Relaxed structures: Ge2SiC

Hydrostatic pressure was applied to Ge2SiC. The atoms and the lattice relaxed at each pressure.

Ge2SiC (Pmm2), unstable to distortion according to a learned potential, relaxed in PBEsol (GPAW):
{"group": "Pmm2", "cell": {"a": 3.344, "b": 3.801, "c": 10.488}, "sites": [["C", "1c", 0.5, 0, 0.8927], ["C", "1d", 0.5, 0.5, 0.9659], ["Ge", "1a", 0, 0, 0.2103], ["Ge", "1b", 0, 0.5, 0.07], ["Ge", "1b", 0, 0.5, 0.6687], ["Ge", "1c", 0.5, 0, 0.3792], ["Si", "1a", 0, 0, 0.8029], ["Si", "1d", 0.5, 0.5, 0.5103]]}

Ge2SiC (Pmm2), at 3 GPa, relaxed in PBEsol (GPAW):
{"group": "Pmm2", "cell": {"a": 3.308, "b": 3.766, "c": 10.41}, "sites": [["C", "1c", 0.5, 0, 0.8938], ["C", "1d", 0.5, 0.5, 0.965], ["Ge", "1a", 0, 0, 0.2099], ["Ge", "1b", 0, 0.5, 0.0697], ["Ge", "1b", 0, 0.5, 0.6691], ["Ge", "1c", 0.5, 0, 0.3791], ["Si", "1a", 0, 0, 0.8034], ["Si", "1d", 0.5, 0.5, 0.51]]}

Ge2SiC (Pmm2), at 6 GPa, relaxed in PBEsol (GPAW):
{"group": "Pmm2", "cell": {"a": 3.277, "b": 3.734, "c": 10.341}, "sites": [["C", "1c", 0.5, 0, 0.8948], ["C", "1d", 0.5, 0.5, 0.9642], ["Ge", "1a", 0, 0, 0.2096], ["Ge", "1b", 0, 0.5, 0.0696], ["Ge", "1b", 0, 0.5, 0.6694], ["Ge", "1c", 0.5, 0, 0.3789], ["Si", "1a", 0, 0, 0.8037], ["Si", "1d", 0.5, 0.5, 0.5097]]}

Ge2SiC (Pmm2), at 9 GPa, relaxed in PBEsol (GPAW):
{"group": "Pmm2", "cell": {"a": 3.247, "b": 3.707, "c": 10.282}, "sites": [["C", "1c", 0.5, 0, 0.8957], ["C", "1d", 0.5, 0.5, 0.9635], ["Ge", "1a", 0, 0, 0.2093], ["Ge", "1b", 0, 0.5, 0.0695], ["Ge", "1b", 0, 0.5, 0.6697], ["Ge", "1c", 0.5, 0, 0.3788], ["Si", "1a", 0, 0, 0.8041], ["Si", "1d", 0.5, 0.5, 0.5094]]}

Ge2SiC (Pmm2), at 12 GPa, relaxed in PBEsol (GPAW):
{"group": "Pmm2", "cell": {"a": 3.22, "b": 3.681, "c": 10.228}, "sites": [["C", "1c", 0.5, 0, 0.8965], ["C", "1d", 0.5, 0.5, 0.9629], ["Ge", "1a", 0, 0, 0.209], ["Ge", "1b", 0, 0.5, 0.0694], ["Ge", "1b", 0, 0.5, 0.67], ["Ge", "1c", 0.5, 0, 0.3787], ["Si", "1a", 0, 0, 0.8043], ["Si", "1d", 0.5, 0.5, 0.5092]]}
